Computed properties of TiSnAs2Se2 (Imm2)

TiSnAs2Se2 was built from TiSnAs2Te2 (Imm2; itself made from TiAsTe by substitution) by replacing Te by Se.

PBE: plane-wave DFT (GPAW), gave the structure
MACE-MPA-0: machine-learned potential, relaxed for itself

Computing times, on virtual CPUs of a shared server
Method | k-points | One run
PBE (GPAW) | 11×11×11 | 3.2 min on 8 CPUs
r2SCAN+rVV10 (VASP) | 11×11×11 | not given
MACE-MPA-0 | n/a | under 1 s on 1 CPU
One run is the wall time to compute the 6-atom cell from scratch, at fixed geometry with those k-points, plus any analysis of its bands, orbitals and charges, which differs between methods.

A machine-learned potential finds that this structure, once disturbed, distorts and gains at least 36 meV per atom. The density of states is a broadened average over interpolated bands, and can be 20% or more from the value at the Fermi level itself.

Formation energy (eV/atom): PBE gives −0.367, MACE-MPA-0 gives −0.429
Volume per atom (Å³): PBE gives 22.29, MACE-MPA-0 gives 22.84
Density of states at E_F (states/eV per atom): PBE gives 0.69

It has no band gap in PBE, and the states at the Fermi level are mainly Ti d, As p and Se p.

At 0 K, MACE-MPA-0 finds it unstable against strain.

data_TiSnAs2Se2
_symmetry_space_group_name_H-M 'Imm2'
_symmetry_Int_Tables_number 44
_cell_length_a 3.584
_cell_length_b 5.555
_cell_length_c 13.435
_cell_angle_alpha 90
_cell_angle_beta 90
_cell_angle_gamma 90
loop_
_atom_site_label
_atom_site_fract_x
_atom_site_fract_y
_atom_site_fract_z
Ti1 0 0 0.1444
As1 0 0.2786 0.5191
Sn1 0 0 0.848
Se1 0 0.5 0.1875
Se2 0.5 0 0.2819